Relaxed structures: SrH2

The outermost plane of H on both faces of a (001) film of SrH2 was replaced by F, Cl or Br. The film has 24 atoms in its cell. They relaxed, at the in-plane lattice that an earlier step gave it.

A (001) film of SrH2, about 14 Å thick, relaxed in PBEsol (VASP):
24
Lattice="6.2292 0 0 0 3.807 0 0 0 26.4241" pbc="T T F"
H 6.087 0.952 6.751
H 2.325 2.855 7.169
Sr 4.713 2.855 7.165
H 4.005 0.952 8.372
Sr 1.613 0.952 8.538
H 6.078 2.855 9.2
H 2.981 2.855 10.059
Sr 4.744 0.952 10.645
H 0.943 0.952 10.858
H 5.322 2.855 11.955
Sr 1.508 2.855 12.183
H 3.285 0.952 12.74
H 0.17 0.952 13.684
Sr 4.623 2.855 14.241
H 2.207 2.855 14.469
H 4.057 0.952 15.566
Sr 1.629 0.952 15.779
H 6.096 2.855 16.365
H 2.964 2.855 17.224
Sr 4.728 0.952 17.887
H 0.89 0.952 18.053
Sr 1.598 2.855 19.259
H 5.44 2.855 19.255
H 2.973 0.952 19.673

A (001) film of SrH2, about 14 Å thick, with F for the outermost H, relaxed in PBEsol (VASP):
24
Lattice="6.2292 0 0 0 3.807 0 0 0 25.9511" pbc="T T F"
F 6.083 0.952 6.509
H 2.35 2.855 6.923
Sr 4.74 2.855 6.965
H 3.989 0.952 8.167
Sr 1.612 0.952 8.278
H 6.086 2.855 8.984
H 2.979 2.855 9.83
Sr 4.735 0.952 10.429
H 0.941 0.952 10.609
H 5.315 2.855 11.729
Sr 1.501 2.855 11.938
H 3.274 0.952 12.514
H 0.159 0.952 13.437
Sr 4.615 2.855 14.013
H 2.201 2.855 14.223
H 4.055 0.952 15.342
Sr 1.621 0.952 15.522
H 6.094 2.855 16.121
H 2.971 2.855 16.967
Sr 4.726 0.952 17.673
H 0.874 0.952 17.784
Sr 1.625 2.855 18.986
H 5.465 2.855 19.028
F 2.969 0.952 19.442

A (001) film of SrH2, about 14 Å thick, with Cl for the outermost H, relaxed in PBEsol (VASP):
24
Lattice="6.2292 0 0 0 3.807 0 0 0 25.9511" pbc="T T F"
Cl 0.082 0.952 5.745
Sr 4.584 2.855 6.848
H 2.291 2.855 7.098
H 4.025 0.952 8.097
Sr 1.604 0.952 8.315
H 6.02 2.855 8.885
H 2.983 2.855 9.853
Sr 4.736 0.952 10.391
H 0.928 0.952 10.626
H 5.327 2.855 11.706
Sr 1.507 2.855 11.961
H 3.286 0.952 12.5
H 0.172 0.952 13.451
Sr 4.622 2.855 13.99
H 2.213 2.855 14.245
H 4.043 0.952 15.325
Sr 1.622 0.952 15.56
H 6.097 2.855 16.098
H 2.906 2.855 17.066
Sr 4.718 0.952 17.636
H 0.911 0.952 17.854
H 5.406 2.855 18.853
Sr 1.469 2.855 19.103
Cl 3.197 0.952 20.206

A (001) film of SrH2, about 14 Å thick, with Br for the outermost H, relaxed in PBEsol (VASP):
24
Lattice="6.2292 0 0 0 3.807 0 0 0 25.9511" pbc="T T F"
Br 0.159 0.952 5.524
Sr 4.554 2.855 6.82
H 2.28 2.855 7.135
H 4.03 0.952 8.077
Sr 1.6 0.952 8.326
H 6.006 2.855 8.865
H 2.979 2.855 9.86
Sr 4.732 0.952 10.381
H 0.921 0.952 10.632
H 5.325 2.855 11.7
Sr 1.504 2.855 11.967
H 3.285 0.952 12.496
H 0.171 0.952 13.455
Sr 4.619 2.855 13.984
H 2.211 2.855 14.251
H 4.035 0.952 15.319
Sr 1.618 0.952 15.57
H 6.093 2.855 16.091
H 2.891 2.855 17.086
Sr 4.714 0.952 17.625
H 0.915 0.952 17.874
H 5.394 2.855 18.817
Sr 1.44 2.855 19.131
Br 3.273 0.952 20.427
